Crystal record: Hf5C2N3 (R-3m)

The starting structure is that of HfN (Fm-3m), with 2/5 of the N replaced by C in one ordered arrangement.

The DFT code relaxed the cell in PBE, with the DFT code's soft PAW datasets, plane waves to 420 eV, Gaussian smearing of 0.1 eV. A copy was also relaxed with the machine-learned potential PET-OMAD-S.

Computing times, on virtual CPUs of a shared Intel Xeon (Granite Rapids) server
Method | k-points | One run
PBE | 11×11×2 | 79 s on 2 CPUs
r2SCAN | 11×11×2 | 4.7 min on 1 CPU
PET-OMAD-S | n/a | under 1 s on 1 CPU
One run is the wall time to compute the 10-atom cell from scratch, at fixed geometry with those k-points, plus any analysis of its bands, orbitals and charges, which differs between methods.

The density of states is a broadened average over interpolated bands, and can be 20% or more from the value at the Fermi level itself. The formation energy's elemental references include diamond-cubic C.

Trigonal, R-3m (No. 166, hexagonal axes), with a = 3.250 Å, c = 39.736 Å
C 6c (0, 0, 0.4002)
N 6c (0, 0, 0.1987), 3a (0, 0, 0)
Hf 6c (0, 0, 0.0997), 3b (0, 0, 1/2), 6c (0, 0, 0.2991)

At 0 K, PBE finds no imaginary vibration at the zone centre.

Property | PBE | PET-OMAD-S
Formation energy (eV/atom) | −1.444 | −1.636
Volume per atom (Å³) | 12.12 | 11.73
Bulk modulus (GPa) | n/a | 249
Density of states at E_F (states/eV per atom) | 0.23 | n/a
Highest phonon at Γ (cm⁻¹) | 617 | 633

It has no band gap in PBE, and the states at the Fermi level are mainly Hf d.